Relaxed structures: Fe4CoGa

In Fe4CoGa, one Ga atom in 4 was replaced by Zn or Sn. All runs used one cell of 24 atoms, in which the atoms and the lattice relaxed.

Fe4CoGa (P4/mmm), spin-polarized, relaxed in PBEsol:
{"group": "P4/mmm", "cell": {"a": 2.857, "c": 8.286}, "sites": [["Co", "1a", 0, 0, 0], ["Fe", "2g", 0, 0, 0.3255], ["Fe", "2h", 0.5, 0.5, 0.1659], ["Ga", "1d", 0.5, 0.5, 0.5]]}

Fe4CoGa (P4/mmm), spin-polarized, relaxed in r2SCAN+rVV10:
{"group": "P4/mmm", "cell": {"a": 2.946, "c": 8.15}, "sites": [["Co", "1a", 0, 0, 0], ["Fe", "2g", 0, 0, 0.3302], ["Fe", "2h", 0.5, 0.5, 0.1655], ["Ga", "1d", 0.5, 0.5, 0.5]]}

Zn substituting for Ga in Fe4CoGa (P4/mmm), 1 in 4, spin-polarized, relaxed in r2SCAN:
{"group": "I4/mmm", "cell": {"a": 5.874, "c": 16.566}, "sites": [["Co", "8f", 0.25, 0.25, 0.25], ["Fe", "4e", 0, 0, 0.1673], ["Fe", "4e", 0, 0, 0.3315], ["Fe", "8g", 0, 0.5, 0.1678], ["Fe", "16m", 0.2488, 0.2488, 0.4138], ["Ga", "2a", 0, 0, 0], ["Ga", "4c", 0, 0.5, 0], ["Zn", "2b", 0, 0, 0.5]]}

Zn substituting for Ga in Fe4CoGa (P4/mmm), 1 in 4, spin-polarized, relaxed in PBEsol:
{"group": "I4/mmm", "cell": {"a": 5.703, "c": 16.688}, "sites": [["Co", "8f", 0.25, 0.25, 0.25], ["Fe", "4e", 0, 0, 0.1676], ["Fe", "4e", 0, 0, 0.3325], ["Fe", "8g", 0, 0.5, 0.1675], ["Fe", "16m", 0.2497, 0.2497, 0.4119], ["Ga", "2a", 0, 0, 0], ["Ga", "4c", 0, 0.5, 0], ["Zn", "2b", 0, 0, 0.5]]}

Zn substituting for Ga in Fe4CoGa (P4/mmm), 1 in 4, spin-polarized, relaxed in r2SCAN+rVV10:
{"group": "I4/mmm", "cell": {"a": 5.852, "c": 16.512}, "sites": [["Co", "8f", 0.25, 0.25, 0.25], ["Fe", "4e", 0, 0, 0.1673], ["Fe", "4e", 0, 0, 0.3316], ["Fe", "8g", 0, 0.5, 0.1677], ["Fe", "16m", 0.2488, 0.2488, 0.4139], ["Ga", "2a", 0, 0, 0], ["Ga", "4c", 0, 0.5, 0], ["Zn", "2b", 0, 0, 0.5]]}

Sn substituting for Ga in Fe4CoGa (P4/mmm), 1 in 4, spin-polarized, relaxed in r2SCAN:
{"group": "I4/mmm", "cell": {"a": 5.963, "c": 16.484}, "sites": [["Co", "8f", 0.25, 0.25, 0.25], ["Fe", "4e", 0, 0, 0.1692], ["Fe", "4e", 0, 0, 0.3317], ["Fe", "8g", 0, 0.5, 0.168], ["Fe", "16m", 0.2439, 0.2439, 0.0878], ["Ga", "2a", 0, 0, 0], ["Ga", "4c", 0, 0.5, 0], ["Sn", "2b", 0, 0, 0.5]]}

Sn substituting for Ga in Fe4CoGa (P4/mmm), 1 in 4, spin-polarized, relaxed in PBEsol:
{"group": "I4/mmm", "cell": {"a": 5.723, "c": 16.866}, "sites": [["Co", "8f", 0.25, 0.25, 0.25], ["Fe", "4e", 0, 0, 0.1699], ["Fe", "4e", 0, 0, 0.3322], ["Fe", "8g", 0, 0.5, 0.1681], ["Fe", "16m", 0.2429, 0.2429, 0.0903], ["Ga", "2a", 0, 0, 0], ["Ga", "4c", 0, 0.5, 0], ["Sn", "2b", 0, 0, 0.5]]}

Sn substituting for Ga in Fe4CoGa (P4/mmm), 1 in 4, spin-polarized, relaxed in r2SCAN+rVV10:
{"group": "I4/mmm", "cell": {"a": 5.936, "c": 16.45}, "sites": [["Co", "8f", 0.25, 0.25, 0.25], ["Fe", "4e", 0, 0, 0.1692], ["Fe", "4e", 0, 0, 0.3317], ["Fe", "8g", 0, 0.5, 0.168], ["Fe", "16m", 0.2439, 0.2439, 0.0878], ["Ga", "2a", 0, 0, 0], ["Ga", "4c", 0, 0.5, 0], ["Sn", "2b", 0, 0, 0.5]]}
